BaSr2Ag4 (Immm)

The starting structure is a calculated one from the Alexandria database (agm005968867).

Structure relaxed by r2SCAN in our DFT code. Relaxed separately: the hybrid HSE06 (our DFT code), PBEsol (our DFT code) and the machine-learned potential PET-OMat-S.

Computing times, on virtual CPUs of a shared AMD EPYC server
Method | k-points | One run
r2SCAN (our DFT code) | 9×9×9 | 2.8 min on 1 CPU
r2SCAN (VASP) | 9×9×9 | not given
PBEsol (our DFT code) | 9×9×9 | 1.6 min on 1 CPU
r2SCAN+SOC (our DFT code) | 9×9×9 | 3.1 min on 4 CPUs
TM (VASP) | 9×9×9 | not given
HSE06 (our DFT code) | 7×7×7 | 49 s on 12 CPUs
HISS (our DFT code) | 7×7×7 | 2.3 min on 12 CPUs
PET-OMat-S | n/a | under 1 s on 1 CPU
One run is the wall time to compute the 7-atom cell from scratch, at fixed geometry with those k-points, plus any analysis of its bands, orbitals and charges, which differs between methods.

HSE06 tends to make a metal's bands too wide and its moments too large, so a GGA is often nearer to measurement. The density of states is a broadened average over interpolated bands, and can be 20% or more from the value at the Fermi level itself.

Property | r2SCAN | HSE06 | PBEsol | PET-OMat-S
Formation energy (eV/atom) | −0.287 | −0.270 | −0.260 | −0.312
Volume per atom (Å³) | 30.91 | 32.11 | 29.48 | 31.68
Bulk modulus (GPa) | n/a | n/a | n/a | 29
Density of states at E_F (states/eV per atom) | 0.47 | 0.44 | 0.49 | n/a
Highest phonon at Γ (cm⁻¹) | n/a | n/a | 141 | 124

It has no band gap in r2SCAN. It has none in HSE06 or HISS either.

At 0 K, PBEsol finds no imaginary vibration at the zone centre.

The crystal is orthorhombic (Immm). Its primitive cell in fractional coordinates:
a, b, c = 4.409, 4.768, 10.792 Å; α, β, γ = 102.76°, 101.79°, 90°
Sr 0.1857 0.6857 0.3714
Sr 0.8143 0.3143 0.6286
Ag 0.5681 0.5681 0.1362
Ag 0.4319 0.4319 0.8638
Ag 0.356 0.856 0.712
Ag 0.644 0.144 0.288
Ba 0 0 0